Relaxed structures: PtFe6Ni7

In PtFe6Ni7 at 1.5 GPa, every Pt atom was replaced by V, Cr, Co or Cu. Each began in the structure of PtFe6Ni7, and the atoms and the lattice relaxed at 1.5 GPa within its symmetry.

VFe6Ni7 (P4/mmm), at 1.5 GPa, spin-polarized, relaxed in r2SCAN (VASP):
{"group": "P4/mmm", "cell": {"a": 2.504, "c": 24.867}, "sites": [["Fe", "2g", 0, 0, 0.1455], ["Fe", "2g", 0, 0, 0.2873], ["Fe", "2g", 0, 0, 0.4291], ["Ni", "1d", 0.5, 0.5, 0.5], ["Ni", "2h", 0.5, 0.5, 0.074], ["Ni", "2h", 0.5, 0.5, 0.2163], ["Ni", "2h", 0.5, 0.5, 0.3582], ["V", "1a", 0, 0, 0]]}

VFe6Ni7 (P4/mmm), at 1.5 GPa, spin-polarized, relaxed in PBEsol (VASP):
{"group": "P4/mmm", "cell": {"a": 2.461, "c": 24.87}, "sites": [["Fe", "2g", 0, 0, 0.1454], ["Fe", "2g", 0, 0, 0.2872], ["Fe", "2g", 0, 0, 0.429], ["Ni", "1d", 0.5, 0.5, 0.5], ["Ni", "2h", 0.5, 0.5, 0.0743], ["Ni", "2h", 0.5, 0.5, 0.2162], ["Ni", "2h", 0.5, 0.5, 0.3581], ["V", "1a", 0, 0, 0]]}

CrFe6Ni7 (P4/mmm), at 1.5 GPa, spin-polarized, relaxed in r2SCAN (VASP):
{"group": "P4/mmm", "cell": {"a": 2.49, "c": 24.888}, "sites": [["Cr", "1a", 0, 0, 0], ["Fe", "2g", 0, 0, 0.1434], ["Fe", "2g", 0, 0, 0.2859], ["Fe", "2g", 0, 0, 0.4286], ["Ni", "1d", 0.5, 0.5, 0.5], ["Ni", "2h", 0.5, 0.5, 0.0711], ["Ni", "2h", 0.5, 0.5, 0.2146], ["Ni", "2h", 0.5, 0.5, 0.3572]]}

CrFe6Ni7 (P4/mmm), at 1.5 GPa, spin-polarized, relaxed in PBEsol (VASP):
{"group": "P4/mmm", "cell": {"a": 2.447, "c": 24.881}, "sites": [["Cr", "1a", 0, 0, 0], ["Fe", "2g", 0, 0, 0.1436], ["Fe", "2g", 0, 0, 0.2861], ["Fe", "2g", 0, 0, 0.4287], ["Ni", "1d", 0.5, 0.5, 0.5], ["Ni", "2h", 0.5, 0.5, 0.0716], ["Ni", "2h", 0.5, 0.5, 0.2146], ["Ni", "2h", 0.5, 0.5, 0.3574]]}

CoFe6Ni7 (P4/mmm), at 1.5 GPa, spin-polarized, relaxed in r2SCAN (VASP):
{"group": "P4/mmm", "cell": {"a": 2.496, "c": 24.766}, "sites": [["Co", "1a", 0, 0, 0], ["Fe", "2g", 0, 0, 0.1423], ["Fe", "2g", 0, 0, 0.2853], ["Fe", "2g", 0, 0, 0.4284], ["Ni", "1d", 0.5, 0.5, 0.5], ["Ni", "2h", 0.5, 0.5, 0.0695], ["Ni", "2h", 0.5, 0.5, 0.2137], ["Ni", "2h", 0.5, 0.5, 0.3569]]}

CoFe6Ni7 (P4/mmm), at 1.5 GPa, spin-polarized, relaxed in PBEsol (VASP):
{"group": "P4/mmm", "cell": {"a": 2.45, "c": 24.769}, "sites": [["Co", "1a", 0, 0, 0], ["Fe", "2g", 0, 0, 0.1424], ["Fe", "2g", 0, 0, 0.2853], ["Fe", "2g", 0, 0, 0.4284], ["Ni", "1d", 0.5, 0.5, 0.5], ["Ni", "2h", 0.5, 0.5, 0.07], ["Ni", "2h", 0.5, 0.5, 0.2137], ["Ni", "2h", 0.5, 0.5, 0.3569]]}

CuFe6Ni7 (P4/mmm), at 1.5 GPa, spin-polarized, relaxed in r2SCAN (VASP):
{"group": "P4/mmm", "cell": {"a": 2.511, "c": 24.559}, "sites": [["Cu", "1a", 0, 0, 0], ["Fe", "2g", 0, 0, 0.1418], ["Fe", "2g", 0, 0, 0.285], ["Fe", "2g", 0, 0, 0.4284], ["Ni", "1d", 0.5, 0.5, 0.5], ["Ni", "2h", 0.5, 0.5, 0.0713], ["Ni", "2h", 0.5, 0.5, 0.2134], ["Ni", "2h", 0.5, 0.5, 0.3567]]}

CuFe6Ni7 (P4/mmm), at 1.5 GPa, spin-polarized, relaxed in PBEsol (VASP):
{"group": "P4/mmm", "cell": {"a": 2.462, "c": 24.643}, "sites": [["Cu", "1a", 0, 0, 0], ["Fe", "2g", 0, 0, 0.1424], ["Fe", "2g", 0, 0, 0.2853], ["Fe", "2g", 0, 0, 0.4284], ["Ni", "1d", 0.5, 0.5, 0.5], ["Ni", "2h", 0.5, 0.5, 0.0724], ["Ni", "2h", 0.5, 0.5, 0.2137], ["Ni", "2h", 0.5, 0.5, 0.3569]]}
